Relaxed structures: KNaBi2Ti4O12

In KNaBi2Ti4O12, every K atom was replaced by Li, Rb, Cs or Tl. Each began in the structure of KNaBi2Ti4O12, and the atoms and the lattice relaxed within its symmetry.

KNaBi2Ti4O12 (Amm2), relaxed in HSE06 (VASP):
{"group": "Amm2", "cell": {"a": 7.571, "b": 7.566, "c": 9.148}, "sites": [["Bi", "2a", 0, 0, 0.5711], ["Bi", "2b", 0.5, 0, 0.0611], ["K", "2a", 0, 0, 0], ["Na", "2b", 0.5, 0, 0.5428], ["O", "4c", 0.2426, 0, 0.714], ["O", "4c", 0.2599, 0, 0.2013], ["O", "4d", 0, 0.2414, 0.7123], ["O", "4e", 0.5, 0.2433, 0.2026], ["O", "8f", 0.2575, 0.2386, 0.4512], ["Ti", "8f", 0.2527, 0.2466, 0.2641]]}

LiNaBi2Ti4O12 (Amm2), relaxed in PBEsol (VASP) (doubtful: it relaxed to a cell whose proportions differ from the given one's by over 8%):
{"group": "Amm2", "cell": {"a": 7.58, "b": 7.554, "c": 8.521}, "sites": [["Bi", "2a", 0, 0, 0.5501], ["Bi", "2b", 0.5, 0, 0.0398], ["Li", "2a", 0, 0, 0.0993], ["Na", "2b", 0.5, 0, 0.5294], ["O", "4c", 0.2398, 0, 0.7294], ["O", "4c", 0.2481, 0, 0.1769], ["O", "4d", 0, 0.2444, 0.2016], ["O", "4e", 0.5, 0.2353, 0.202], ["O", "8f", 0.2518, 0.2146, 0.4587], ["Ti", "8f", 0.2491, 0.2461, 0.2559]]}

LiNaBi2Ti4O12 (Amm2), relaxed in r2SCAN (VASP):
{"group": "Amm2", "cell": {"a": 7.563, "b": 7.55, "c": 8.774}, "sites": [["Bi", "2a", 0, 0, 0.5541], ["Bi", "2b", 0.5, 0, 0.0446], ["Li", "2a", 0, 0, 0.1056], ["Na", "2b", 0.5, 0, 0.5335], ["O", "4c", 0.2396, 0, 0.7221], ["O", "4c", 0.249, 0, 0.1806], ["O", "4d", 0, 0.2452, 0.2005], ["O", "4e", 0.5, 0.2367, 0.2004], ["O", "8f", 0.2545, 0.2194, 0.4548], ["Ti", "8f", 0.2499, 0.2463, 0.2581]]}

RbNaBi2Ti4O12 (Amm2), relaxed in PBEsol (VASP):
{"group": "Amm2", "cell": {"a": 7.605, "b": 7.602, "c": 8.939}, "sites": [["Bi", "2a", 0, 0, 0.5669], ["Bi", "2b", 0.5, 0, 0.0546], ["Na", "2b", 0.5, 0, 0.5377], ["O", "4c", 0.2439, 0, 0.7181], ["O", "4c", 0.261, 0, 0.2007], ["O", "4d", 0, 0.2418, 0.7147], ["O", "4e", 0.5, 0.2442, 0.2024], ["O", "8f", 0.2595, 0.233, 0.4563], ["Rb", "2a", 0, 0, 0.9909], ["Ti", "8f", 0.2537, 0.2462, 0.2624]]}

RbNaBi2Ti4O12 (Amm2), relaxed in r2SCAN (VASP):
{"group": "Amm2", "cell": {"a": 7.623, "b": 7.616, "c": 9.078}, "sites": [["Bi", "2a", 0, 0, 0.5706], ["Bi", "2b", 0.5, 0, 0.0563], ["Na", "2b", 0.5, 0, 0.5425], ["O", "4c", 0.2439, 0, 0.7171], ["O", "4c", 0.2618, 0, 0.2003], ["O", "4d", 0, 0.2409, 0.7151], ["O", "4e", 0.5, 0.2442, 0.2013], ["O", "8f", 0.262, 0.2333, 0.4539], ["Rb", "2a", 0, 0, 0.9912], ["Ti", "8f", 0.2545, 0.2458, 0.2633]]}

CsNaBi2Ti4O12 (Amm2), relaxed in PBEsol (VASP):
{"group": "Amm2", "cell": {"a": 7.596, "b": 7.552, "c": 9.502}, "sites": [["Bi", "2a", 0, 0, 0.5836], ["Bi", "2b", 0.5, 0, 0.059], ["Cs", "2a", 0, 0, 0.9914], ["Na", "2b", 0.5, 0, 0.5388], ["O", "4c", 0.2465, 0, 0.7146], ["O", "4c", 0.2636, 0, 0.2031], ["O", "4d", 0, 0.2402, 0.7206], ["O", "4e", 0.5, 0.2465, 0.1984], ["O", "8f", 0.276, 0.2356, 0.4467], ["Ti", "8f", 0.2589, 0.2454, 0.2659]]}

CsNaBi2Ti4O12 (Amm2), relaxed in r2SCAN (VASP):
{"group": "Amm2", "cell": {"a": 7.63, "b": 7.572, "c": 9.63}, "sites": [["Bi", "2a", 0, 0, 0.5872], ["Bi", "2b", 0.5, 0, 0.0609], ["Cs", "2a", 0, 0, 0.9917], ["Na", "2b", 0.5, 0, 0.5413], ["O", "4c", 0.2465, 0, 0.7147], ["O", "4c", 0.2647, 0, 0.2024], ["O", "4d", 0, 0.2392, 0.7217], ["O", "4e", 0.5, 0.2464, 0.1973], ["O", "8f", 0.2782, 0.2343, 0.4445], ["Ti", "8f", 0.2599, 0.2451, 0.2663]]}

TlNaBi2Ti4O12 (Amm2), relaxed in PBEsol (VASP):
{"group": "Amm2", "cell": {"a": 7.565, "b": 7.554, "c": 9.123}, "sites": [["Bi", "2a", 0, 0, 0.5691], ["Bi", "2b", 0.5, 0, 0.0559], ["Na", "2b", 0.5, 0, 0.5385], ["O", "4c", 0.2454, 0, 0.7155], ["O", "4c", 0.2587, 0, 0.1992], ["O", "4d", 0, 0.2444, 0.7119], ["O", "4e", 0.5, 0.2431, 0.2025], ["O", "8f", 0.2634, 0.2311, 0.454], ["Ti", "8f", 0.2538, 0.2468, 0.2645], ["Tl", "2a", 0, 0, 0.0009]]}

TlNaBi2Ti4O12 (Amm2), relaxed in r2SCAN (VASP):
{"group": "Amm2", "cell": {"a": 7.592, "b": 7.573, "c": 9.238}, "sites": [["Bi", "2a", 0, 0, 0.5724], ["Bi", "2b", 0.5, 0, 0.0572], ["Na", "2b", 0.5, 0, 0.5432], ["O", "4c", 0.2454, 0, 0.7147], ["O", "4c", 0.2593, 0, 0.1986], ["O", "4d", 0, 0.2435, 0.7124], ["O", "4e", 0.5, 0.2429, 0.2014], ["O", "8f", 0.2659, 0.2313, 0.4518], ["Ti", "8f", 0.2547, 0.2465, 0.265], ["Tl", "2a", 0, 0, 0.0023]]}

RbNaBi2Ti4O12 (Amm2), held on the lattice of KNaBi2Ti4O12, relaxed in HSE06 (VASP):
{"group": "Amm2", "cell": {"a": 7.571, "b": 7.565, "c": 9.15}, "sites": [["Bi", "2a", 0, 0, 0.5742], ["Bi", "2b", 0.5, 0, 0.0592], ["Na", "2b", 0.5, 0, 0.5411], ["O", "4c", 0.2431, 0, 0.7161], ["O", "4c", 0.262, 0, 0.201], ["O", "4d", 0, 0.2409, 0.7153], ["O", "4e", 0.5, 0.2442, 0.2012], ["O", "8f", 0.2633, 0.2346, 0.4511], ["Rb", "2a", 0, 0, 0.9928], ["Ti", "8f", 0.2547, 0.2458, 0.2644]]}

RbNaBi2Ti4O12 (Amm2), held on the lattice of KNaBi2Ti4O12, relaxed in PBEsol (VASP) (doubtful: it relaxed to a cell whose proportions differ from the given one's by over 8%):
{"group": "Amm2", "cell": {"a": 7.649, "b": 7.641, "c": 8.523}, "sites": [["Bi", "2a", 0, 0, 0.5585], ["Bi", "2b", 0.5, 0, 0.0489], ["Na", "2b", 0.5, 0, 0.5308], ["O", "4c", 0.2443, 0, 0.7185], ["O", "4c", 0.2626, 0, 0.203], ["O", "4d", 0, 0.2404, 0.715], ["O", "4e", 0.5, 0.2442, 0.2047], ["O", "8f", 0.2573, 0.2348, 0.4632], ["Rb", "2a", 0, 0, 0.9894], ["Ti", "8f", 0.2533, 0.2474, 0.2584]]}

RbNaBi2Ti4O12 (Amm2), held on the lattice of KNaBi2Ti4O12, relaxed in r2SCAN (VASP):
{"group": "Amm2", "cell": {"a": 7.66, "b": 7.653, "c": 8.666}, "sites": [["Bi", "2a", 0, 0, 0.5623], ["Bi", "2b", 0.5, 0, 0.0511], ["Na", "2b", 0.5, 0, 0.5364], ["O", "4c", 0.244, 0, 0.7174], ["O", "4c", 0.2633, 0, 0.2023], ["O", "4d", 0, 0.2398, 0.7149], ["O", "4e", 0.5, 0.2443, 0.2034], ["O", "8f", 0.2595, 0.2347, 0.4606], ["Rb", "2a", 0, 0, 0.9897], ["Ti", "8f", 0.254, 0.247, 0.2597]]}
